Relaxed structures: VCr3

In VCr3, every Cr atom was replaced by Ti or Mo. Each began in the structure of VCr3, and the atoms and the lattice relaxed within its symmetry.

VCr3 (Fm-3m), relaxed in LDA (VASP):
{"group": "Fm-3m", "cell": {"a": 5.636}, "sites": [["Cr", "4b", 0, 0, 0.5], ["Cr", "8c", 0.25, 0.25, 0.25], ["V", "4a", 0, 0, 0]]}

VCr3 (Fm-3m), relaxed in vdW-DF2 (VASP):
{"group": "Fm-3m", "cell": {"a": 5.847}, "sites": [["Cr", "4b", 0, 0, 0.5], ["Cr", "8c", 0.25, 0.25, 0.25], ["V", "4a", 0, 0, 0]]}

VCr3 (Fm-3m), relaxed in LAK (VASP):
{"group": "Fm-3m", "cell": {"a": 5.798}, "sites": [["Cr", "4b", 0, 0, 0.5], ["Cr", "8c", 0.25, 0.25, 0.25], ["V", "4a", 0, 0, 0]]}

VTi3 (Fm-3m), spin-polarized, unstable to distortion according to a learned potential, relaxed in r2SCAN (VASP):
{"group": "Fm-3m", "cell": {"a": 6.476}, "sites": [["Ti", "4b", 0, 0, 0.5], ["Ti", "8c", 0.25, 0.25, 0.25], ["V", "4a", 0, 0, 0]]}

VTi3 (Fm-3m), spin-polarized, unstable to distortion according to a learned potential, relaxed in PBEsol (Quantum ESPRESSO) (doubtful):
{"group": "Fm-3m", "cell": {"a": 6.318}, "sites": [["Ti", "4b", 0, 0, 0.5], ["Ti", "8c", 0.25, 0.25, 0.25], ["V", "4a", 0, 0, 0]]}

VTi3 (Fm-3m), spin-polarized, unstable to distortion according to a learned potential, relaxed in LDA (VASP):
{"group": "Fm-3m", "cell": {"a": 6.198}, "sites": [["Ti", "4b", 0, 0, 0.5], ["Ti", "8c", 0.25, 0.25, 0.25], ["V", "4a", 0, 0, 0]]}

VTi3 (Fm-3m), spin-polarized, unstable to distortion according to a learned potential, relaxed in vdW-DF2 (VASP) (doubtful):
{"group": "Fm-3m", "cell": {"a": 6.483}, "sites": [["Ti", "4b", 0, 0, 0.5], ["Ti", "8c", 0.25, 0.25, 0.25], ["V", "4a", 0, 0, 0]]}

VMo3 (Fm-3m), relaxed in LDA (VASP):
{"group": "Fm-3m", "cell": {"a": 6.139}, "sites": [["Mo", "4b", 0, 0, 0.5], ["Mo", "8c", 0.25, 0.25, 0.25], ["V", "4a", 0, 0, 0]]}

VMo3 (Fm-3m), relaxed in vdW-DF2 (VASP):
{"group": "Fm-3m", "cell": {"a": 6.363}, "sites": [["Mo", "4b", 0, 0, 0.5], ["Mo", "8c", 0.25, 0.25, 0.25], ["V", "4a", 0, 0, 0]]}

VMo3 (Fm-3m), relaxed in LAK (VASP):
{"group": "Fm-3m", "cell": {"a": 6.307}, "sites": [["Mo", "4b", 0, 0, 0.5], ["Mo", "8c", 0.25, 0.25, 0.25], ["V", "4a", 0, 0, 0]]}

VMo3 (Fm-3m), held on the lattice of VCr3, relaxed in r2SCAN (VASP):
{"group": "Fm-3m", "cell": {"a": 5.711}, "sites": [["Mo", "4b", 0, 0, 0.5], ["Mo", "8c", 0.25, 0.25, 0.25], ["V", "4a", 0, 0, 0]]}

VMo3 (Fm-3m), held on the lattice of VCr3, relaxed in PBEsol (Quantum ESPRESSO):
{"group": "Fm-3m", "cell": {"a": 5.688}, "sites": [["Mo", "4b", 0, 0, 0.5], ["Mo", "8c", 0.25, 0.25, 0.25], ["V", "4a", 0, 0, 0]]}

VMo3 (Fm-3m), held on the lattice of VCr3, relaxed in LDA (VASP):
{"group": "Fm-3m", "cell": {"a": 5.636}, "sites": [["Mo", "4b", 0, 0, 0.5], ["Mo", "8c", 0.25, 0.25, 0.25], ["V", "4a", 0, 0, 0]]}

VMo3 (Fm-3m), held on the lattice of VCr3, relaxed in vdW-DF2 (VASP):
{"group": "Fm-3m", "cell": {"a": 5.847}, "sites": [["Mo", "4b", 0, 0, 0.5], ["Mo", "8c", 0.25, 0.25, 0.25], ["V", "4a", 0, 0, 0]]}
